Relaxed structures: LaNi3Cu2

One point defect at a time was put into LaNi3Cu2: Cu vacancy; La vacancy; La interstitial. The perfect cell has 36 atoms. Its lattice was held, and the atoms relaxed.

LaNi3Cu2 (P6/mmm), relaxed in r2SCAN:
{"group": "P6/mmm", "cell": {"a": 5.049, "c": 3.927}, "sites": [["Cu", "2c", "1/3", "2/3", 0], ["La", "1a", 0, 0, 0], ["Ni", "3g", 0, 0.5, 0.5]]}

A neutral Cu vacancy in LaNi3Cu2 (P6/mmm), 36-atom cell, relaxed in r2SCAN:
{"group": "R32", "cell": {"a": 8.745, "c": 23.56}, "sites": [["Cu", "3a", 0, 0, 0], ["Cu", "6c", 0, 0, 0.1669], ["Cu", "6c", 0, 0, 0.3348], ["Cu", "9d", 0, 0.3318, 0], ["Cu", "9e", 0, 0.3549, 0.5], ["La", "9d", 0, 0.6659, 0], ["La", "9e", 0, 0.6976, 0.5], ["Ni", "18f", 0.0003, 0.1678, 0.4176], ["Ni", "18f", 0.0022, 0.1664, 0.7494], ["Ni", "18f", 0.0025, 0.1668, 0.9167]]}

A neutral Cu vacancy in LaNi3Cu2 (P6/mmm), 36-atom cell, relaxed in PBEsol:
{"group": "R32", "cell": {"a": 8.677, "c": 23.446}, "sites": [["Cu", "3a", 0, 0, 0], ["Cu", "6c", 0, 0, 0.1668], ["Cu", "6c", 0, 0, 0.335], ["Cu", "9d", 0, 0.3327, 0], ["Cu", "9e", 0, 0.3542, 0.5], ["La", "9d", 0, 0.6662, 0], ["La", "9e", 0, 0.6957, 0.5], ["Ni", "18f", 0.0004, 0.1674, 0.4181], ["Ni", "18f", 0.0021, 0.1663, 0.7494], ["Ni", "18f", 0.0024, 0.167, 0.9168]]}

A neutral La vacancy in LaNi3Cu2 (P6/mmm), 36-atom cell, relaxed in r2SCAN:
{"group": "R-3m", "cell": {"a": 8.745, "c": 23.56}, "sites": [["Cu", "18f", 0, 0.3019, 0], ["Cu", "18g", 0, 0.3321, 0.5], ["La", "3b", 0, 0, 0.5], ["La", "6c", 0, 0, 0.1479], ["La", "6c", 0, 0, 0.3292], ["Ni", "18h", 0.0008, 0.5004, 0.0811], ["Ni", "18h", 0.0093, 0.5046, 0.2496], ["Ni", "18h", 0.01, 0.505, 0.4181]]}

A neutral La vacancy in LaNi3Cu2 (P6/mmm), 36-atom cell, relaxed in PBEsol:
{"group": "R-3m", "cell": {"a": 8.677, "c": 23.446}, "sites": [["Cu", "18f", 0, 0.3034, 0], ["Cu", "18g", 0, 0.3309, 0.5], ["La", "3b", 0, 0, 0.5], ["La", "6c", 0, 0, 0.1535], ["La", "6c", 0, 0, 0.3303], ["Ni", "18h", 0.0005, 0.5003, 0.0807], ["Ni", "18h", 0.0072, 0.5036, 0.2494], ["Ni", "18h", 0.0079, 0.504, 0.4183]]}

A neutral La interstitial in LaNi3Cu2 (P6/mmm), 36-atom cell, relaxed in r2SCAN:
{"group": "C2", "cell": {"a": 15.148, "b": 8.745, "c": 9.336, "beta": 122.74}, "sites": [["Cu", "4c", 0.0777, 0.2582, 0.7505], ["Cu", "4c", 0.0779, 0.5787, 0.7506], ["Cu", "4c", 0.0834, 0.74, 0.2494], ["Cu", "4c", 0.0835, 0.097, 0.2495], ["Cu", "4c", 0.2438, 0.5795, 0.2495], ["Cu", "4c", 0.2439, 0.257, 0.2495], ["La", "2a", 0, 0.4188, 0], ["La", "4c", 0.0791, 0.9185, 0.7372], ["La", "4c", 0.1307, 0.4184, 0.392], ["La", "4c", 0.2313, 0.9183, 0.1943], ["Ni", "2a", 0, 0.9185, 0], ["Ni", "2b", 0, 0.4185, 0.5], ["Ni", "4c", 0.0836, 0.6771, 0.5095], ["Ni", "4c", 0.0837, 0.1598, 0.5097], ["Ni", "4c", 0.0866, 0.1562, 0.9976], ["Ni", "4c", 0.0866, 0.6807, 0.9975], ["Ni", "4c", 0.1577, 0.9185, 0.4903], ["Ni", "4c", 0.1761, 0.4183, 0.0026], ["Ni", "4c", 0.2499, 0.1683, 0.9999], ["Ni", "4c", 0.25, 0.6685, 0.4999]]}

A neutral La interstitial in LaNi3Cu2 (P6/mmm), 36-atom cell, relaxed in PBEsol:
{"group": "C2", "cell": {"a": 15.03, "b": 8.677, "c": 9.283, "beta": 122.66}, "sites": [["Cu", "4c", 0.0778, 0.258, 0.7506], ["Cu", "4c", 0.078, 0.579, 0.7507], ["Cu", "4c", 0.0832, 0.7402, 0.2493], ["Cu", "4c", 0.0833, 0.0968, 0.2494], ["Cu", "4c", 0.2439, 0.5794, 0.2494], ["Cu", "4c", 0.244, 0.2571, 0.2494], ["La", "2a", 0, 0.4185, 0], ["La", "4c", 0.0792, 0.9185, 0.7377], ["La", "4c", 0.1298, 0.4186, 0.3893], ["La", "4c", 0.2323, 0.9182, 0.1971], ["Ni", "2a", 0, 0.9184, 0], ["Ni", "2b", 0, 0.4185, 0.5], ["Ni", "4c", 0.0836, 0.6768, 0.5093], ["Ni", "4c", 0.0837, 0.1601, 0.5095], ["Ni", "4c", 0.0869, 0.1555, 0.9979], ["Ni", "4c", 0.087, 0.6814, 0.9979], ["Ni", "4c", 0.1579, 0.9185, 0.4905], ["Ni", "4c", 0.1761, 0.4183, 0.0022], ["Ni", "4c", 0.2499, 0.1683, 0.9999], ["Ni", "4c", 0.25, 0.1686, 0.5001]]}
